Relaxed structures: CdIn2O4

In CdIn2O4, one Cd atom in 4 was replaced by Ga or Au. All runs used one cell of 28 atoms, in which the atoms and the lattice relaxed.

Ga substituting for Cd in CdIn2O4 (Fd-3m), 1 in 4, relaxed in PBE (VASP):
{"group": "P-4m2", "cell": {"a": 6.554, "c": 9.304}, "sites": [["Cd", "1b", 0.5, 0.5, 0], ["Cd", "2g", 0, 0.5, 0.2496], ["Ga", "1d", 0, 0, 0.5], ["In", "4j", 0, 0.2465, 0.8717], ["In", "4k", 0.2485, 0.5, 0.6202], ["O", "4j", 0, 0.2252, 0.1103], ["O", "4j", 0, 0.2475, 0.6209], ["O", "4k", 0.2203, 0.5, 0.8533], ["O", "4k", 0.2762, 0.5, 0.3878]]}

Ga substituting for Cd in CdIn2O4 (Fd-3m), 1 in 4, relaxed in SCAN (VASP):
{"group": "P-4m2", "cell": {"a": 6.457, "c": 9.185}, "sites": [["Cd", "1b", 0.5, 0.5, 0], ["Cd", "2g", 0, 0.5, 0.2487], ["Ga", "1d", 0, 0, 0.5], ["In", "4j", 0, 0.246, 0.8713], ["In", "4k", 0.2478, 0.5, 0.6204], ["O", "4j", 0, 0.2254, 0.1096], ["O", "4j", 0, 0.2468, 0.6207], ["O", "4k", 0.2203, 0.5, 0.853], ["O", "4k", 0.276, 0.5, 0.388]]}

Au substituting for Cd in CdIn2O4 (Fd-3m), 1 in 4, spin-polarized, relaxed in PBE (VASP):
{"group": "P-4m2", "cell": {"a": 6.617, "c": 9.31}, "sites": [["Au", "1d", 0, 0, 0.5], ["Cd", "1b", 0.5, 0.5, 0], ["Cd", "2g", 0, 0.5, 0.2517], ["In", "4j", 0, 0.2499, 0.8755], ["In", "4k", 0.2518, 0.5, 0.625], ["O", "4j", 0, 0.223, 0.1125], ["O", "4j", 0, 0.2807, 0.6373], ["O", "4k", 0.2229, 0.5, 0.8624], ["O", "4k", 0.2776, 0.5, 0.3877]]}
